Relaxed structures: TiNbCo4

In TiNbCo4, one Nb atom in 4 was replaced by V, Zr or Hf. All runs used one cell of 24 atoms, in which the atoms and the lattice relaxed.

V substituting for Nb in TiNbCo4 (F-43m), 1 in 4, spin-polarized, relaxed in PBEsol (GPAW):
{"group": "P-43m", "cell": {"a": 6.585}, "sites": [["Co", "4e", 0.3759, 0.3759, 0.3759], ["Co", "12i", 0.1237, 0.1237, 0.3732], ["Nb", "3c", 0, 0.5, 0.5], ["Ti", "4e", 0.2435, 0.2435, 0.7565], ["V", "1a", 0, 0, 0]]}

Zr substituting for Nb in TiNbCo4 (F-43m), 1 in 4, spin-polarized, relaxed in PBEsol (GPAW):
{"group": "P-43m", "cell": {"a": 6.631}, "sites": [["Co", "4e", 0.3755, 0.3755, 0.3755], ["Co", "12i", 0.1262, 0.1262, 0.3794], ["Nb", "3c", 0, 0.5, 0.5], ["Ti", "4e", 0.2538, 0.2538, 0.7462], ["Zr", "1a", 0, 0, 0]]}
